Relaxed structures: Li4Au2GaAs

One point defect at a time was put into Li4Au2GaAs: Au-on-Li antisite (next to 3 As, 4 Au, 3 Ga and 4 Li); Ga vacancy. The perfect cell has 32 atoms. Its lattice was held, and the atoms relaxed.

Li4Au2GaAs (R3m), relaxed in PBEsol (GPAW):
{"group": "R3m", "cell": {"a": 4.364, "c": 21.788}, "sites": [["As", "3a", 0, 0, 0.4953], ["Au", "3a", 0, 0, 0.3722], ["Au", "3a", 0, 0, 0.8811], ["Ga", "3a", 0, 0, 0.0009], ["Li", "3a", 0, 0, 0.1266], ["Li", "3a", 0, 0, 0.2504], ["Li", "3a", 0, 0, 0.6213], ["Li", "3a", 0, 0, 0.7522]]}

A neutral Au-on-Li antisite (next to 3 As, 4 Au, 3 Ga and 4 Li) in Li4Au2GaAs (R3m), 32-atom cell, relaxed in PBEsol (GPAW):
{"group": "R3m", "cell": {"a": 8.728, "c": 21.788}, "sites": [["As", "3a", 0, 0, 0.508], ["As", "9b", 0.0129, 0.5065, 0.5], ["Au", "3a", 0, 0, 0.1285], ["Au", "3a", 0, 0, 0.2748], ["Au", "3a", 0, 0, 0.6313], ["Au", "9b", 0.0077, 0.5039, 0.1155], ["Au", "9b", 0.0282, 0.5141, 0.6248], ["Ga", "3a", 0, 0, 0.0077], ["Ga", "9b", 0.006, 0.503, 0.9969], ["Li", "3a", 0, 0, 0.3906], ["Li", "3a", 0, 0, 0.7553], ["Li", "3a", 0, 0, 0.8824], ["Li", "9b", 0.0098, 0.5049, 0.7479], ["Li", "9b", 0.0102, 0.5051, 0.3739], ["Li", "9b", 0.0141, 0.5071, 0.2427], ["Li", "9b", 0.0255, 0.5127, 0.8721]]}

A neutral Ga vacancy in Li4Au2GaAs (R3m), 32-atom cell, relaxed in PBEsol (GPAW):
{"group": "R3m", "cell": {"a": 8.728, "c": 21.788}, "sites": [["As", "3a", 0, 0, 0.504], ["As", "9b", 0.0063, 0.5031, 0.5043], ["Au", "3a", 0, 0, 0.1234], ["Au", "3a", 0, 0, 0.6268], ["Au", "9b", 0.0015, 0.5008, 0.1205], ["Au", "9b", 0.1755, 0.351, 0.9601], ["Ga", "9b", 0.1712, 0.3424, 0.3351], ["Li", "3a", 0, 0, 0.2449], ["Li", "3a", 0, 0, 0.3768], ["Li", "3a", 0, 0, 0.7498], ["Li", "3a", 0, 0, 0.8857], ["Li", "9b", 0.0021, 0.501, 0.8744], ["Li", "9b", 0.0039, 0.5019, 0.2462], ["Li", "9b", 0.1699, 0.3398, 0.0856], ["Li", "9b", 0.1944, 0.3889, 0.7037]]}
